Relaxed structures: Ir27AuRh4

A second Au atom was put on Ir sites at different distances from the first, in Au-doped Ir7Rh. All runs used one cell of 32 atoms, in which the atoms and the lattice relaxed.

Ir27AuRh4 (Cmmm), relaxed in r2SCAN:
{"group": "Cmmm", "cell": {"a": 10.873, "b": 10.883, "c": 7.696}, "sites": [["Au", "2a", 0, 0, 0], ["Ir", "2b", 0, 0.5, 0], ["Ir", "2c", 0, 0.5, 0.5], ["Ir", "2d", 0, 0, 0.5], ["Ir", "4e", 0.25, 0.25, 0], ["Ir", "4f", 0.25, 0.25, 0.5], ["Ir", "4h", 0.25, 0.5, 0.5], ["Ir", "4i", 0, 0.2543, 0], ["Ir", "16r", 0.125, 0.3753, 0.25], ["Ir", "16r", 0.1266, 0.1273, 0.2543], ["Rh", "4g", 0.2463, 0.5, 0], ["Rh", "4j", 0, 0.251, 0.5]]}

Ir27AuRh4 (Cmmm), relaxed in PBEsol:
{"group": "Cmmm", "cell": {"a": 10.83, "b": 10.84, "c": 7.666}, "sites": [["Au", "2a", 0, 0, 0], ["Ir", "2b", 0, 0.5, 0], ["Ir", "2c", 0, 0.5, 0.5], ["Ir", "2d", 0, 0, 0.5], ["Ir", "4e", 0.25, 0.25, 0], ["Ir", "4f", 0.25, 0.25, 0.5], ["Ir", "4h", 0.2499, 0.5, 0.5], ["Ir", "4i", 0, 0.254, 0], ["Ir", "16r", 0.125, 0.3753, 0.25], ["Ir", "16r", 0.1265, 0.1272, 0.2541], ["Rh", "4g", 0.2465, 0.5, 0], ["Rh", "4j", 0, 0.2509, 0.5]]}

Ir13AuRh2 (Cm), close pair, relaxed in r2SCAN:
{"group": "Cm", "cell": {"a": 10.911, "b": 10.895, "c": 7.711, "beta": 90.07}, "sites": [["Au", "4b", 0.3748, 0.374, 0.2496], ["Ir", "2a", 0.0045, 0, 0.9914], ["Ir", "2a", 0.245, 0.5, 0.5079], ["Ir", "2a", 0.2459, 0.5, 0.9917], ["Ir", "2a", 0.2501, 0, 0.5003], ["Ir", "2a", 0.2505, 0, 0.9995], ["Ir", "2a", 0.4997, 0, 0.0001], ["Ir", "4b", 0.0016, 0.2521, 0.5039], ["Ir", "4b", 0.0027, 0.2516, 0.996], ["Ir", "4b", 0.1202, 0.3752, 0.2509], ["Ir", "4b", 0.1244, 0.3748, 0.7501], ["Ir", "4b", 0.1256, 0.1251, 0.7497], ["Ir", "4b", 0.1298, 0.1253, 0.2491], ["Ir", "4b", 0.2478, 0.2481, 0.5043], ["Ir", "4b", 0.3748, 0.125, 0.7502], ["Ir", "4b", 0.3751, 0.375, 0.75], ["Ir", "4b", 0.3753, 0.1211, 0.2507], ["Rh", "2a", 0.0039, 0, 0.5076], ["Rh", "2a", 0.499, 0, 0.5018], ["Rh", "4b", 0.2487, 0.2481, 0.9954]]}

Ir13AuRh2 (Cm), close pair, relaxed in PBEsol:
{"group": "Cm", "cell": {"a": 10.866, "b": 10.852, "c": 7.679, "beta": 90.06}, "sites": [["Au", "4b", 0.3748, 0.374, 0.2497], ["Ir", "2a", 0.0043, 0, 0.9919], ["Ir", "2a", 0.2453, 0.5, 0.5075], ["Ir", "2a", 0.2461, 0.5, 0.9921], ["Ir", "2a", 0.25, 0, 0.5003], ["Ir", "2a", 0.2504, 0, 0.9995], ["Ir", "2a", 0.4997, 0, 0], ["Ir", "4b", 0.0015, 0.252, 0.5038], ["Ir", "4b", 0.0025, 0.2515, 0.9962], ["Ir", "4b", 0.1205, 0.3751, 0.2508], ["Ir", "4b", 0.1244, 0.3748, 0.7501], ["Ir", "4b", 0.1255, 0.1251, 0.7497], ["Ir", "4b", 0.1294, 0.1253, 0.2492], ["Ir", "4b", 0.2479, 0.2481, 0.5041], ["Ir", "4b", 0.3749, 0.125, 0.7502], ["Ir", "4b", 0.3751, 0.375, 0.7499], ["Ir", "4b", 0.3752, 0.1213, 0.2506], ["Rh", "2a", 0.0037, 0, 0.5072], ["Rh", "2a", 0.4991, 0, 0.5015], ["Rh", "4b", 0.2487, 0.2481, 0.9956]]}

Ir13AuRh2 (Pmma), middle pair, relaxed in r2SCAN:
{"group": "Pmma", "cell": {"a": 7.691, "b": 7.723, "c": 7.715}, "sites": [["Au", "2c", 0, 0, 0.5], ["Ir", "2a", 0, 0, 0], ["Ir", "2b", 0, 0.5, 0], ["Ir", "2d", 0, 0.5, 0.5], ["Ir", "2e", 0.25, 0, 0.7588], ["Ir", "2f", 0.25, 0.5, 0.2495], ["Ir", "4k", 0.25, 0.2503, 0.0005], ["Ir", "4k", 0.25, 0.259, 0.5013], ["Ir", "8l", 0.0005, 0.2542, 0.754], ["Rh", "2e", 0.25, 0, 0.242], ["Rh", "2f", 0.25, 0.5, 0.752]]}

Ir13AuRh2 (Pmma), middle pair, relaxed in PBEsol:
{"group": "Pmma", "cell": {"a": 7.661, "b": 7.691, "c": 7.682}, "sites": [["Au", "2c", 0, 0, 0.5], ["Ir", "2a", 0, 0, 0], ["Ir", "2b", 0, 0.5, 0], ["Ir", "2d", 0, 0.5, 0.5], ["Ir", "2e", 0.25, 0, 0.7583], ["Ir", "2f", 0.25, 0.5, 0.2495], ["Ir", "4k", 0.25, 0.2504, 0.0004], ["Ir", "4k", 0.25, 0.2585, 0.5013], ["Ir", "8l", 0.0005, 0.2539, 0.7538], ["Rh", "2e", 0.25, 0, 0.2424], ["Rh", "2f", 0.25, 0.5, 0.7518]]}

Ir13AuRh2 (C2), far pair, relaxed in r2SCAN:
{"group": "C2", "cell": {"a": 10.907, "b": 10.908, "c": 7.702, "beta": 90.05}, "sites": [["Au", "4c", 0.1255, 0.875, 0.2495], ["Ir", "2a", 0, 0.2499, 0], ["Ir", "2a", 0, 0.7452, 0], ["Ir", "2b", 0, 0.0038, 0.5], ["Ir", "2b", 0, 0.2504, 0.5], ["Ir", "2b", 0, 0.4997, 0.5], ["Ir", "2b", 0, 0.7467, 0.5], ["Ir", "4c", 0.1207, 0.3752, 0.7507], ["Ir", "4c", 0.1243, 0.6205, 0.2496], ["Ir", "4c", 0.1248, 0.1297, 0.2508], ["Ir", "4c", 0.1249, 0.375, 0.2503], ["Ir", "4c", 0.1251, 0.1251, 0.7502], ["Ir", "4c", 0.1254, 0.625, 0.7499], ["Ir", "4c", 0.1291, 0.8748, 0.7493], ["Ir", "4c", 0.2476, 0.5016, 0.0033], ["Ir", "4c", 0.2478, 0.2481, 0.004], ["Ir", "4c", 0.2482, 0.5024, 0.4967], ["Rh", "2a", 0, 0.0035, 0], ["Rh", "2a", 0, 0.4989, 0], ["Rh", "4c", 0.2479, 0.2487, 0.4977]]}

Ir13AuRh2 (C2), far pair, relaxed in PBEsol:
{"group": "C2", "cell": {"a": 10.862, "b": 10.863, "c": 7.671, "beta": 90.05}, "sites": [["Au", "4c", 0.1254, 0.8751, 0.2496], ["Ir", "2a", 0, 0.2499, 0], ["Ir", "2a", 0, 0.7455, 0], ["Ir", "2b", 0, 0.0037, 0.5], ["Ir", "2b", 0, 0.2504, 0.5], ["Ir", "2b", 0, 0.4996, 0.5], ["Ir", "2b", 0, 0.7468, 0.5], ["Ir", "4c", 0.1209, 0.3751, 0.7507], ["Ir", "4c", 0.1243, 0.6207, 0.2496], ["Ir", "4c", 0.1247, 0.1295, 0.2508], ["Ir", "4c", 0.1249, 0.375, 0.2503], ["Ir", "4c", 0.1251, 0.1251, 0.7502], ["Ir", "4c", 0.1254, 0.625, 0.7499], ["Ir", "4c", 0.1289, 0.8748, 0.7493], ["Ir", "4c", 0.2477, 0.5015, 0.0031], ["Ir", "4c", 0.2479, 0.2482, 0.0037], ["Ir", "4c", 0.2483, 0.5023, 0.4969], ["Rh", "2a", 0, 0.0034, 0], ["Rh", "2a", 0, 0.499, 0], ["Rh", "4c", 0.248, 0.2487, 0.4977]]}
